Relaxed structures: SnGe2SiO8

A uniaxial stress strained SnGe2SiO8 along [010]. Positive strain is tensile. Indices refer to the conventional cell of the ordered crystal (Pm). The atoms and the rest of the lattice relaxed, so that the only stress is the imposed one.

SnGe2SiO8 (Pm), -1.5% uniaxial strain along [010], relaxed in PBEsol (VASP):
{"group": "Pm", "cell": {"a": 4.461, "b": 2.879, "c": 9.006, "beta": 90.52}, "sites": [["Ge", "1a", 0.0007, 0, 0.5118], ["Ge", "1b", 0.5008, 0.5, 0.757], ["O", "1a", 0.2712, 0, 0.1341], ["O", "1a", 0.3119, 0, 0.6606], ["O", "1a", 0.704, 0, 0.8518], ["O", "1a", 0.7148, 0, 0.3526], ["O", "1b", 0.1852, 0.5, 0.9009], ["O", "1b", 0.1907, 0.5, 0.4172], ["O", "1b", 0.8057, 0.5, 0.6062], ["O", "1b", 0.8193, 0.5, 0.0762], ["Si", "1a", 0.9982, 0, 0.9889], ["Sn", "1b", 0.4976, 0.5, 0.2427]]}

SnGe2SiO8 (Pm), -3% uniaxial strain along [010], relaxed in PBEsol (VASP):
{"group": "Pm", "cell": {"a": 4.482, "b": 2.835, "c": 9.055, "beta": 90.4}, "sites": [["Ge", "1a", 0.0012, 0, 0.5118], ["Ge", "1b", 0.5004, 0.5, 0.7572], ["O", "1a", 0.2699, 0, 0.1342], ["O", "1a", 0.3121, 0, 0.6608], ["O", "1a", 0.7028, 0, 0.8518], ["O", "1a", 0.7173, 0, 0.3522], ["O", "1b", 0.1834, 0.5, 0.9011], ["O", "1b", 0.1931, 0.5, 0.4175], ["O", "1b", 0.8063, 0.5, 0.6061], ["O", "1b", 0.8181, 0.5, 0.0758], ["Si", "1a", 0.9977, 0, 0.9889], ["Sn", "1b", 0.4978, 0.5, 0.2426]]}

SnGe2SiO8 (Pm), -4.5% uniaxial strain along [010], relaxed in PBEsol (VASP):
{"group": "Pm", "cell": {"a": 4.503, "b": 2.791, "c": 9.107, "beta": 90.28}, "sites": [["Ge", "1a", 0.0017, 0, 0.5116], ["Ge", "1b", 0.5, 0.5, 0.7574], ["O", "1a", 0.2684, 0, 0.1344], ["O", "1a", 0.312, 0, 0.661], ["O", "1a", 0.7018, 0, 0.8517], ["O", "1a", 0.7199, 0, 0.3518], ["O", "1b", 0.1819, 0.5, 0.9014], ["O", "1b", 0.1956, 0.5, 0.4179], ["O", "1b", 0.8067, 0.5, 0.6058], ["O", "1b", 0.8167, 0.5, 0.0755], ["Si", "1a", 0.9971, 0, 0.989], ["Sn", "1b", 0.4981, 0.5, 0.2425]]}

SnGe2SiO8 (Pm), -4.5% uniaxial strain along [010], other dimensions held, relaxed in PBEsol (VASP):
{"group": "Pm", "cell": {"a": 4.44, "b": 2.791, "c": 8.956, "beta": 90.63}, "sites": [["Ge", "1a", 0.0018, 0, 0.5119], ["Ge", "1b", 0.4999, 0.5, 0.7571], ["O", "1a", 0.267, 0, 0.1343], ["O", "1a", 0.3097, 0, 0.6604], ["O", "1a", 0.7029, 0, 0.8518], ["O", "1a", 0.723, 0, 0.3521], ["O", "1b", 0.1834, 0.5, 0.9007], ["O", "1b", 0.1979, 0.5, 0.418], ["O", "1b", 0.8043, 0.5, 0.6062], ["O", "1b", 0.8152, 0.5, 0.0759], ["Si", "1a", 0.9968, 0, 0.9888], ["Sn", "1b", 0.498, 0.5, 0.2429]]}
